Relaxed structures: Mg2ZnCdPt2O8

In Mg2ZnCdPt2O8, every Pt atom was replaced by Ti, Sn or Hf. Each began in the structure of Mg2ZnCdPt2O8, and the atoms and the lattice relaxed within its symmetry.

Mg2ZnCdPt2O8 (Imm2), relaxed in HSE06:
{"group": "Imm2", "cell": {"a": 6.027, "b": 6.189, "c": 8.677}, "sites": [["Cd", "2a", 0, 0, 0.6443], ["Mg", "4c", 0.2482, 0, 0.2496], ["O", "4c", 0.2119, 0.5, 0.9916], ["O", "4c", 0.2199, 0, 0.0029], ["O", "4d", 0, 0.2297, 0.2351], ["O", "4d", 0, 0.2848, 0.7726], ["Pt", "4d", 0, 0.2508, 0.0003], ["Zn", "2b", 0, 0.5, 0.3515]]}

Mg2ZnCdPt2O8 (Imm2), relaxed in r2SCAN+D3(BJ)-ATM:
{"group": "Imm2", "cell": {"a": 6.0, "b": 6.22, "c": 8.636}, "sites": [["Cd", "2b", 0, 0.5, 0.6465], ["Mg", "4c", 0.2476, 0.5, 0.2491], ["O", "4c", 0.2143, 0, 0.9906], ["O", "4c", 0.2232, 0.5, 0.003], ["O", "4d", 0, 0.2132, 0.7701], ["O", "4d", 0, 0.2705, 0.2379], ["Pt", "4d", 0, 0.249, 0.0002], ["Zn", "2a", 0, 0, 0.3517]]}

Mg2ZnCdPt2O8 (Imm2), relaxed in PBE0:
{"group": "Imm2", "cell": {"a": 6.024, "b": 6.187, "c": 8.681}, "sites": [["Cd", "2a", 0, 0, 0.6442], ["Mg", "4c", 0.2482, 0, 0.2496], ["O", "4c", 0.2121, 0.5, 0.9915], ["O", "4c", 0.2202, 0, 0.003], ["O", "4d", 0, 0.2299, 0.235], ["O", "4d", 0, 0.2846, 0.7727], ["Pt", "4d", 0, 0.2508, 0.0003], ["Zn", "2b", 0, 0.5, 0.3518]]}

Mg2ZnCdTi2O8 (Imm2), relaxed in PBEsol:
{"group": "Imm2", "cell": {"a": 6.016, "b": 6.03, "c": 8.63}, "sites": [["Cd", "2a", 0, 0, 0.8849], ["Mg", "4d", 0, 0.2478, 0.5003], ["O", "4c", 0.2218, 0.5, 0.5311], ["O", "4c", 0.2366, 0, 0.4769], ["O", "4d", 0, 0.2231, 0.2516], ["O", "4d", 0, 0.2876, 0.7429], ["Ti", "4c", 0.2496, 0.5, 0.749], ["Zn", "2b", 0, 0.5, 0.1115]]}

Mg2ZnCdTi2O8 (Imm2), relaxed in r2SCAN:
{"group": "Imm2", "cell": {"a": 6.036, "b": 6.041, "c": 8.631}, "sites": [["Cd", "2a", 0, 0, 0.8849], ["Mg", "4d", 0, 0.2478, 0.5003], ["O", "4c", 0.221, 0.5, 0.5309], ["O", "4c", 0.2359, 0, 0.4773], ["O", "4d", 0, 0.2231, 0.252], ["O", "4d", 0, 0.2879, 0.7425], ["Ti", "4c", 0.2493, 0.5, 0.7488], ["Zn", "2b", 0, 0.5, 0.1115]]}

Mg2ZnCdTi2O8 (Imm2), relaxed in r2SCAN+D3(BJ)-ATM:
{"group": "Imm2", "cell": {"a": 6.023, "b": 6.024, "c": 8.608}, "sites": [["Cd", "2a", 0, 0, 0.8848], ["Mg", "4d", 0, 0.2478, 0.5002], ["O", "4c", 0.221, 0.5, 0.5306], ["O", "4c", 0.236, 0, 0.4775], ["O", "4d", 0, 0.2236, 0.2522], ["O", "4d", 0, 0.2876, 0.7423], ["Ti", "4c", 0.2493, 0.5, 0.7489], ["Zn", "2b", 0, 0.5, 0.112]]}

Mg2ZnCdTi2O8 (Imm2), relaxed in PBE0:
{"group": "Imm2", "cell": {"a": 6.026, "b": 6.044, "c": 8.63}, "sites": [["Cd", "2a", 0, 0, 0.8849], ["Mg", "4d", 0, 0.2479, 0.5004], ["O", "4c", 0.2217, 0.5, 0.532], ["O", "4c", 0.2355, 0, 0.476], ["O", "4d", 0, 0.2214, 0.2519], ["O", "4d", 0, 0.2889, 0.7432], ["Ti", "4c", 0.2493, 0.5, 0.7487], ["Zn", "2b", 0, 0.5, 0.1107]]}

Mg2ZnCdSn2O8 (Imm2), relaxed in PBEsol:
{"group": "Imm2", "cell": {"a": 6.119, "b": 6.32, "c": 8.767}, "sites": [["Cd", "2b", 0, 0.5, 0.6435], ["Mg", "4c", 0.2499, 0, 0.7508], ["O", "4c", 0.2243, 0, 0.9901], ["O", "4c", 0.2325, 0.5, 0.003], ["O", "4d", 0, 0.216, 0.7705], ["O", "4d", 0, 0.268, 0.2347], ["Sn", "4d", 0, 0.2494, 0.0004], ["Zn", "2a", 0, 0, 0.3576]]}

Mg2ZnCdSn2O8 (Imm2), relaxed in r2SCAN:
{"group": "Imm2", "cell": {"a": 6.121, "b": 6.313, "c": 8.761}, "sites": [["Cd", "2b", 0, 0.5, 0.6422], ["Mg", "4c", 0.2495, 0, 0.7509], ["O", "4c", 0.2227, 0, 0.9899], ["O", "4c", 0.231, 0.5, 0.0031], ["O", "4d", 0, 0.216, 0.7712], ["O", "4d", 0, 0.268, 0.2341], ["Sn", "4d", 0, 0.2494, 0.0003], ["Zn", "2a", 0, 0, 0.3587]]}

Mg2ZnCdSn2O8 (Imm2), relaxed in r2SCAN+D3(BJ)-ATM:
{"group": "Imm2", "cell": {"a": 6.103, "b": 6.303, "c": 8.738}, "sites": [["Cd", "2b", 0, 0.5, 0.6424], ["Mg", "4c", 0.2497, 0, 0.7508], ["O", "4c", 0.223, 0, 0.9898], ["O", "4c", 0.2314, 0.5, 0.0031], ["O", "4d", 0, 0.2158, 0.7709], ["O", "4d", 0, 0.268, 0.2343], ["Sn", "4d", 0, 0.2494, 0.0003], ["Zn", "2a", 0, 0, 0.3589]]}

Mg2ZnCdSn2O8 (Imm2), relaxed in PBE0:
{"group": "Imm2", "cell": {"a": 6.13, "b": 6.299, "c": 8.762}, "sites": [["Cd", "2b", 0, 0.5, 0.6412], ["Mg", "4c", 0.2493, 0, 0.7511], ["O", "4c", 0.2216, 0, 0.9906], ["O", "4c", 0.2295, 0.5, 0.0029], ["O", "4d", 0, 0.217, 0.7719], ["O", "4d", 0, 0.268, 0.2331], ["Sn", "4d", 0, 0.2495, 0.0004], ["Zn", "2a", 0, 0, 0.359]]}

Mg2ZnCdHf2O8 (Imm2), relaxed in PBEsol (doubtful: two programs disagree under PBEsol):
{"group": "Imm2", "cell": {"a": 6.101, "b": 6.333, "c": 8.825}, "sites": [["Cd", "2a", 0, 0, 0.642], ["Hf", "4d", 0, 0.2503, 0.9998], ["Mg", "4c", 0.2495, 0, 0.2511], ["O", "4c", 0.2214, 0.5, 0.9904], ["O", "4c", 0.2297, 0, 0.0018], ["O", "4d", 0, 0.2344, 0.2355], ["O", "4d", 0, 0.2841, 0.7699], ["Zn", "2b", 0, 0.5, 0.3609]]}

Mg2ZnCdHf2O8 (Imm2), relaxed in r2SCAN (doubtful: two programs disagree under PBEsol):
{"group": "Imm2", "cell": {"a": 6.113, "b": 6.349, "c": 8.826}, "sites": [["Cd", "2a", 0, 0, 0.6414], ["Hf", "4d", 0, 0.2504, 0.9997], ["Mg", "4c", 0.2499, 0, 0.2511], ["O", "4c", 0.2208, 0.5, 0.9899], ["O", "4c", 0.2295, 0, 0.0021], ["O", "4d", 0, 0.2339, 0.2357], ["O", "4d", 0, 0.2845, 0.7699], ["Zn", "2b", 0, 0.5, 0.3615]]}

Mg2ZnCdHf2O8 (Imm2), relaxed in r2SCAN+D3(BJ)-ATM:
{"group": "Imm2", "cell": {"a": 6.096, "b": 6.34, "c": 8.802}, "sites": [["Cd", "2a", 0, 0, 0.6416], ["Hf", "4d", 0, 0.2505, 0.9997], ["Mg", "4c", 0.2497, 0, 0.251], ["O", "4c", 0.2212, 0.5, 0.9898], ["O", "4c", 0.2299, 0, 0.0022], ["O", "4d", 0, 0.2339, 0.2361], ["O", "4d", 0, 0.2847, 0.7695], ["Zn", "2b", 0, 0.5, 0.3618]]}

Mg2ZnCdHf2O8 (Imm2), relaxed in PBE0:
{"group": "Imm2", "cell": {"a": 6.126, "b": 6.353, "c": 8.835}, "sites": [["Cd", "2a", 0, 0, 0.6408], ["Hf", "4d", 0, 0.2504, 0.9998], ["Mg", "4c", 0.2498, 0.5, 0.7513], ["O", "4c", 0.2203, 0.5, 0.9904], ["O", "4c", 0.2285, 0, 0.002], ["O", "4d", 0, 0.2336, 0.2353], ["O", "4d", 0, 0.2838, 0.77], ["Zn", "2b", 0, 0.5, 0.3616]]}

Mg2ZnCdHf2O8 (Imm2), held on the lattice of Mg2ZnCdPt2O8, relaxed in HSE06:
{"group": "Imm2", "cell": {"a": 6.026, "b": 6.187, "c": 8.681}, "sites": [["Cd", "2a", 0, 0, 0.6392], ["Hf", "4d", 0, 0.2502, 0.9998], ["Mg", "4c", 0.2492, 0, 0.2508], ["O", "4c", 0.2237, 0.5, 0.9883], ["O", "4c", 0.2327, 0, 0.004], ["O", "4d", 0, 0.2337, 0.2374], ["O", "4d", 0, 0.2842, 0.7682], ["Zn", "2b", 0, 0.5, 0.3639]]}

Mg2ZnCdHf2O8 (Imm2), held on the lattice of Mg2ZnCdPt2O8, relaxed in PBEsol:
{"group": "Imm2", "cell": {"a": 6.004, "b": 6.225, "c": 8.657}, "sites": [["Cd", "2a", 0, 0, 0.642], ["Hf", "4d", 0, 0.2503, 0.9998], ["Mg", "4c", 0.2485, 0, 0.2505], ["O", "4c", 0.2241, 0.5, 0.989], ["O", "4c", 0.2328, 0, 0.0029], ["O", "4d", 0, 0.2343, 0.238], ["O", "4d", 0, 0.2854, 0.7674], ["Zn", "2b", 0, 0.5, 0.3628]]}

Mg2ZnCdHf2O8 (Imm2), held on the lattice of Mg2ZnCdPt2O8, relaxed in r2SCAN:
{"group": "Imm2", "cell": {"a": 6.017, "b": 6.228, "c": 8.663}, "sites": [["Cd", "2a", 0, 0, 0.6409], ["Hf", "4d", 0, 0.2504, 0.9997], ["Mg", "4c", 0.2489, 0, 0.2506], ["O", "4c", 0.2236, 0.5, 0.9884], ["O", "4c", 0.2327, 0, 0.0034], ["O", "4d", 0, 0.2338, 0.2381], ["O", "4d", 0, 0.2855, 0.7675], ["Zn", "2b", 0, 0.5, 0.3634]]}

Mg2ZnCdHf2O8 (Imm2), held on the lattice of Mg2ZnCdPt2O8, relaxed in r2SCAN+D3(BJ)-ATM:
{"group": "Imm2", "cell": {"a": 5.999, "b": 6.219, "c": 8.637}, "sites": [["Cd", "2b", 0, 0.5, 0.6413], ["Hf", "4d", 0, 0.2496, 0.9997], ["Mg", "4c", 0.2488, 0.5, 0.2505], ["O", "4c", 0.224, 0, 0.9883], ["O", "4c", 0.2331, 0.5, 0.0035], ["O", "4d", 0, 0.2141, 0.7671], ["O", "4d", 0, 0.2662, 0.2385], ["Zn", "2a", 0, 0, 0.3635]]}

Mg2ZnCdHf2O8 (Imm2), held on the lattice of Mg2ZnCdPt2O8, relaxed in PBE0:
{"group": "Imm2", "cell": {"a": 6.023, "b": 6.187, "c": 8.682}, "sites": [["Cd", "2a", 0, 0, 0.6392], ["Hf", "4d", 0, 0.2502, 0.9998], ["Mg", "4c", 0.2492, 0, 0.2508], ["O", "4c", 0.2238, 0.5, 0.9882], ["O", "4c", 0.2328, 0, 0.004], ["O", "4d", 0, 0.2338, 0.2374], ["O", "4d", 0, 0.2842, 0.7682], ["Zn", "2b", 0, 0.5, 0.3639]]}
